Ta3VO10 (Amm2)

Ta3VO10 was derived from Ta3NbO10 (Amm2; itself made from Ta2O5 by substitution) by replacing Nb by V.

How was it computed?
The geometry is from PBE (VASP, 520 eV cutoff) under symmetry constraints. Single-point runs followed with the hybrid PBEsol0 (VASP) and r2SCAN (VASP). Values from the machine-learned potential PET-OMat-S follow a separate relaxation.

Computing times, on virtual CPUs of a shared server
Method | k-points | One run
PBE (VASP) | 3×4×4 | 5.8 min on 1 CPU
r2SCAN (VASP) | 3×4×4 | 5.4 min on 2 CPUs
PBEsol0 (VASP) | 2×2×2 | 10 min on 2 CPUs
PET-OMat-S | n/a | under 1 s on 1 CPU
One run is the wall time to compute the 14-atom cell from scratch, at fixed geometry with those k-points, plus any analysis of its bands, orbitals and charges, which differs between methods.

Where are the atoms?
The crystal is orthorhombic (Amm2). Its primitive cell in extended XYZ format, in Å:
14
Lattice="7.1004 0 0 0 3.5401 4.6842 0 -3.5401 4.6842" pbc="T T T"
O 0 0 9.346
O 0 1.556 2.898
O 0 -1.556 2.898
O 1.998 0 1.831
O 1.624 0 6.485
O 3.55 0 4.764
O 3.55 -2.056 2.807
O 3.55 2.056 2.807
O 5.476 0 6.485
O 5.102 0 1.831
V 3.55 0 6.583
Ta 0 0 7.432
Ta 0 0 1.876
Ta 3.55 0 2.851

Ta has 5 O at 1.86 to 2.06 Å; V has 5 O at 1.74 to 1.93 Å.

What is known of its stability?
At 0 K, PET-OMat-S finds a vibration that is very soft or unstable.

What does the calculation predict?
Property | Method and value
Band gap (eV) | PBE gives 1.88, PBEsol0 gives 3.91, r2SCAN gives 2.12
Formation energy (eV/atom) | PBE gives −2.644
Volume per atom (Å³) | PBE gives 16.82, PET-OMat-S gives 16.89

In PBE the gap is indirect; the valence edge is mainly O p; the conduction edge is mainly V d and Ta d.